Relaxed structures: In3N2As

In In3N2As, every In atom was replaced by Al or Ga. Each began in the structure of In3N2As, and the atoms and the lattice relaxed within its symmetry.

In3N2As (P3m1), relaxed in PBE (VASP):
{"group": "P3m1", "cell": {"a": 3.776, "c": 9.694}, "sites": [["As", "1a", 0, 0, 0.7605], ["In", "1a", 0, 0, 0.04], ["In", "1b", "1/3", "2/3", 0.3304], ["In", "1c", "2/3", "1/3", 0.6199], ["N", "1b", "1/3", "2/3", 0.1032], ["N", "1c", "2/3", "1/3", 0.396]]}

In3N2As (P3m1), relaxed in PBEsol (SIESTA):
{"group": "P3m1", "cell": {"a": 3.754, "c": 9.613}, "sites": [["As", "1a", 0, 0, 0.7613], ["In", "1a", 0, 0, 0.0401], ["In", "1b", "1/3", "2/3", 0.3306], ["In", "1c", "2/3", "1/3", 0.6201], ["N", "1b", "1/3", "2/3", 0.1025], ["N", "1c", "2/3", "1/3", 0.3953]]}

Al3N2As (P3m1), relaxed in PBE (VASP):
{"group": "P3m1", "cell": {"a": 3.311, "c": 8.779}, "sites": [["Al", "1a", 0, 0, 0.0488], ["Al", "1b", "1/3", "2/3", 0.3289], ["Al", "1c", "2/3", "1/3", 0.6069], ["As", "1a", 0, 0, 0.7649], ["N", "1b", "1/3", "2/3", 0.1093], ["N", "1c", "2/3", "1/3", 0.3912]]}

Al3N2As (P3m1), relaxed in PBEsol (SIESTA):
{"group": "P3m1", "cell": {"a": 3.293, "c": 8.764}, "sites": [["Al", "1a", 0, 0, 0.0492], ["Al", "1b", "1/3", "2/3", 0.3288], ["Al", "1c", "2/3", "1/3", 0.6063], ["As", "1a", 0, 0, 0.7663], ["N", "1b", "1/3", "2/3", 0.109], ["N", "1c", "2/3", "1/3", 0.3904]]}

Ga3N2As (P3m1), relaxed in PBE (VASP):
{"group": "P3m1", "cell": {"a": 3.471, "c": 8.804}, "sites": [["As", "1a", 0, 0, 0.7574], ["Ga", "1a", 0, 0, 0.0414], ["Ga", "1b", "1/3", "2/3", 0.3306], ["Ga", "1c", "2/3", "1/3", 0.6188], ["N", "1b", "1/3", "2/3", 0.1055], ["N", "1c", "2/3", "1/3", 0.3964]]}

Ga3N2As (P3m1), relaxed in PBEsol (SIESTA):
{"group": "P3m1", "cell": {"a": 3.438, "c": 8.753}, "sites": [["As", "1a", 0, 0, 0.7588], ["Ga", "1a", 0, 0, 0.0426], ["Ga", "1b", "1/3", "2/3", 0.3306], ["Ga", "1c", "2/3", "1/3", 0.6177], ["N", "1b", "1/3", "2/3", 0.1053], ["N", "1c", "2/3", "1/3", 0.395]]}
